Computed properties of Al6C3SeS2 (P31m)

Al6C3SeS2 was modelled from Al2CS (P3m1; itself made from GaP by substitution) by replacing 33.3% of the S by Se in an ordered pattern.

How was it computed?
VASP relaxed the cell in PBEsol, with PBE PAW potentials (C, Al, S, Se), a 520 eV cutoff, Gaussian smearing of 0.02 eV. That geometry also served for the hybrid PBE0 (VASP). A copy was also relaxed with the machine-learned potential PET-OMAD-S+D3(BJ).

Computing times, on virtual CPUs of a shared server
Method | k-points | One run
PBEsol (VASP) | 5×5×4 | 2.3 min on 1 CPU
r2SCAN+D3(BJ) (VASP) | 5×5×4 | 6.9 min on 1 CPU
PBE0 (VASP) | 3×3×2 | 7.5 min on 1 CPU
PET-OMAD-S+D3(BJ) | n/a | under 1 s on 1 CPU
One run is the wall time to compute the 12-atom cell from scratch, at fixed geometry with those k-points, plus any analysis of its bands, orbitals and charges, which differs between methods.

The PBE0 k-mesh misses a band edge, which was reached by a step of 0.39 eV along the PBEsol bands. The formation energy's elemental references include diamond-cubic C and the S8 molecule.

Where are the atoms?
The crystal is trigonal (P31m). Its primitive cell in POSCAR format:
Al6C3SeS2
1.0
0 5.9807 0
-5.1795 2.9904 0
0 0 6.1153
C Al Se S
3 6 1 2
Direct
0.3353 0.6647 0.38
0.6647 0 0.38
0 0.3353 0.38
0 0 0.4266
0.3333 0.3333 0.4385
0.6667 0.6667 0.4385
0.3436 0.6564 0.0675
0.6564 0 0.0675
0 0.3436 0.0675
0 0 0.8591
0.3333 0.3333 0.8694
0.6667 0.6667 0.8694

What does the calculation predict?
Property | Method and value
Band gap (eV) | PBEsol gives 1.58, PBE0 gives 3.24
Formation energy (eV/atom) | PBEsol gives −0.396, PET-OMAD-S+D3(BJ) gives −0.399
Volume per atom (Å³) | PBEsol gives 15.79, PET-OMAD-S+D3(BJ) gives 15.37
Bulk modulus (GPa) | PET-OMAD-S+D3(BJ) gives 100

In PBEsol the gap is indirect; the valence edge is mainly C p.

What is known of its stability?
At 0 K, PBEsol finds no imaginary vibration at the zone centre.